Relaxed structures: TiPd3

In TiPd3, a fraction x of the Pd atoms was replaced by Ni. Every composition used one cell of 8 atoms with 6 of these sites, and the atoms and the lattice relaxed.

TiPd3 (I4/mmm), relaxed in LDA (VASP):
{"group": "I4/mmm", "cell": {"a": 3.84, "c": 7.699}, "sites": [["Pd", "2b", 0, 0, 0.5], ["Pd", "4d", 0, 0.5, 0.25], ["Ti", "2a", 0, 0, 0]]}

TiPd3 (started in I4/mmm), relaxed in HISS (our DFT code):
{"group": "Fmmm", "cell": {"a": 5.518, "b": 5.523, "c": 7.717}, "sites": [["Pd", "4b", 0, 0, 0.5], ["Pd", "8f", 0.25, 0.25, 0.25], ["Ti", "4a", 0, 0, 0]]}

TiNiPd2 (F222), relaxed in r2SCAN (our DFT code):
{"group": "F222", "cell": {"a": 5.335, "b": 5.338, "c": 7.728}, "sites": [["Ni", "4c", 0.25, 0.25, 0.25], ["Pd", "4b", 0, 0, 0.5], ["Pd", "4d", 0.25, 0.25, 0.75], ["Ti", "4a", 0, 0, 0]]}

TiNiPd2 (F222), relaxed in PBEsol (our DFT code) (doubtful: it relaxed to a cell whose proportions differ from the given one's by over 8%):
{"group": "F222", "cell": {"a": 5.307, "b": 5.311, "c": 7.674}, "sites": [["Ni", "4c", 0.25, 0.25, 0.25], ["Pd", "4b", 0, 0, 0.5], ["Pd", "4d", 0.25, 0.25, 0.75], ["Ti", "4a", 0, 0, 0]]}

TiNiPd2 (F222), relaxed in LDA (VASP):
{"group": "F222", "cell": {"a": 5.261, "b": 5.264, "c": 7.611}, "sites": [["Ni", "4c", 0.25, 0.25, 0.25], ["Pd", "4b", 0, 0, 0.5], ["Pd", "4d", 0.25, 0.25, 0.75], ["Ti", "4a", 0, 0, 0]]}

Ti2Ni3Pd3 (C222), relaxed in PBEsol (our DFT code) (doubtful: it relaxed to a cell whose proportions differ from the given one's by over 8%):
{"group": "C222", "cell": {"a": 5.292, "b": 7.442, "c": 5.295}, "sites": [["Ni", "2b", 0, 0.5, 0], ["Ni", "4k", 0.25, 0.25, 0.2393], ["Pd", "2a", 0, 0, 0], ["Pd", "2c", 0, 0.5, 0.5], ["Pd", "2d", 0, 0, 0.5], ["Ti", "4k", 0.25, 0.25, 0.76]]}

Ti2Ni3Pd3 (C222), relaxed in LDA (VASP):
{"group": "C222", "cell": {"a": 5.244, "b": 7.377, "c": 5.248}, "sites": [["Ni", "2b", 0, 0.5, 0], ["Ni", "4k", 0.25, 0.25, 0.2394], ["Pd", "2a", 0, 0, 0], ["Pd", "2c", 0, 0.5, 0.5], ["Pd", "2d", 0, 0, 0.5], ["Ti", "4k", 0.25, 0.25, 0.7605]]}

Ti2Ni3Pd3 (C222), relaxed in OFR2 (VASP):
{"group": "C222", "cell": {"a": 5.299, "b": 7.451, "c": 5.302}, "sites": [["Ni", "2b", 0, 0.5, 0], ["Ni", "4k", 0.25, 0.25, 0.2397], ["Pd", "2a", 0, 0, 0], ["Pd", "2c", 0, 0.5, 0.5], ["Pd", "2d", 0, 0, 0.5], ["Ti", "4k", 0.25, 0.25, 0.76]]}

Ti2Ni3Pd3 (C222), relaxed in HSE06 (our DFT code):
{"group": "C222", "cell": {"a": 5.339, "b": 7.414, "c": 5.336}, "sites": [["Ni", "2b", 0, 0.5, 0], ["Ni", "4k", 0.25, 0.25, 0.2367], ["Pd", "2a", 0, 0, 0], ["Pd", "2c", 0, 0.5, 0.5], ["Pd", "2d", 0, 0, 0.5], ["Ti", "4k", 0.25, 0.25, 0.7635]]}

Ti2Ni3Pd3 (C222), relaxed in HISS (our DFT code):
{"group": "C222", "cell": {"a": 5.331, "b": 7.373, "c": 5.326}, "sites": [["Ni", "2b", 0, 0.5, 0], ["Ni", "4k", 0.25, 0.25, 0.2359], ["Pd", "2a", 0, 0, 0], ["Pd", "2c", 0, 0.5, 0.5], ["Pd", "2d", 0, 0, 0.5], ["Ti", "4k", 0.25, 0.25, 0.7653]]}

Ti2Ni5Pd (C222), relaxed in PBEsol (our DFT code) (doubtful: it relaxed to a cell whose proportions differ from the given one's by over 8%):
{"group": "C222", "cell": {"a": 5.106, "b": 7.307, "c": 5.113}, "sites": [["Ni", "2a", 0, 0, 0], ["Ni", "2b", 0, 0.5, 0], ["Ni", "2c", 0, 0.5, 0.5], ["Ni", "4k", 0.25, 0.25, 0.2408], ["Pd", "2d", 0, 0, 0.5], ["Ti", "4k", 0.25, 0.25, 0.7607]]}

Ti2Ni5Pd (C222), relaxed in LDA (VASP):
{"group": "C222", "cell": {"a": 5.058, "b": 7.235, "c": 5.063}, "sites": [["Ni", "2a", 0, 0, 0], ["Ni", "2b", 0, 0.5, 0], ["Ni", "2c", 0, 0.5, 0.5], ["Ni", "4k", 0.25, 0.25, 0.241], ["Pd", "2d", 0, 0, 0.5], ["Ti", "4k", 0.25, 0.25, 0.7613]]}

TiNi3 (Fmmm), relaxed in LDA (VASP):
{"group": "Fmmm", "cell": {"a": 4.968, "b": 4.971, "c": 7.116}, "sites": [["Ni", "4b", 0, 0, 0.5], ["Ni", "8f", 0.25, 0.25, 0.25], ["Ti", "4a", 0, 0, 0]]}

TiNi3 (Fmmm), relaxed in OFR2 (VASP):
{"group": "Fmmm", "cell": {"a": 5.021, "b": 5.024, "c": 7.202}, "sites": [["Ni", "4b", 0, 0, 0.5], ["Ni", "8f", 0.25, 0.25, 0.25], ["Ti", "4a", 0, 0, 0]]}
